AgInB4C4 (P2/m)

The starting structure is that of MgB2C2 (Pnnm), with Mg replaced by equal parts of Ag and In in one ordered arrangement.

VASP relaxed the cell in PBE, with PBE PAW potentials (B, C, Ag, In_d), a 520 eV cutoff, Gaussian smearing of 0.1 eV. A copy was also relaxed with the machine-learned potential PET-MAD-S 1.6.

Computing times, on virtual CPUs of a shared server
Method | k-points | One run
PBE (VASP) | 7×12×4 | 4 min on 2 CPUs
revTPSS (VASP) | 7×12×4 | 13 min on 2 CPUs
PET-MAD-S 1.6 | n/a | under 1 s on 1 CPU
One run is the wall time to compute the 10-atom cell from scratch, at fixed geometry with those k-points, plus any analysis of its bands, orbitals and charges, which differs between methods.

A machine-learned potential finds that this structure, once disturbed, distorts and gains at least 37 meV per atom. The density of states is a broadened average over interpolated bands, and can be 20% or more from the value at the Fermi level itself. The formation energy's elemental references include diamond-cubic C.

data_AgInB4C4
_symmetry_space_group_name_H-M 'P2/m'
_symmetry_Int_Tables_number 10
_cell_length_a 4.717
_cell_length_b 2.795
_cell_length_c 8.725
_cell_angle_alpha 90
_cell_angle_beta 97.32
_cell_angle_gamma 90
loop_
_atom_site_label
_atom_site_fract_x
_atom_site_fract_y
_atom_site_fract_z
B1 0.0364 0.5 0.2521
B2 0.5324 0 0.2411
C1 0.3708 0.5 0.245
C2 0.132 0 0.7604
Ag1 0.5 0.5 0.5
In1 0 0 0

Method | Formation energy (eV/atom) | Volume per atom (Å³) | Bulk modulus (GPa) | Density of states at E_F (states/eV per atom)
PBE | 0.265 | 11.41 | n/a | 0.13
PET-MAD-S 1.6 | 0.210 | 10.78 | 139 | n/a

It has no band gap in PBE, and the states at the Fermi level are mainly C p and B p.

At 0 K, PET-MAD-S 1.6 finds it unstable, with imaginary vibration in a supercell of 80 atoms (down to 45i cm⁻¹). In PBE it is unstable against its elements.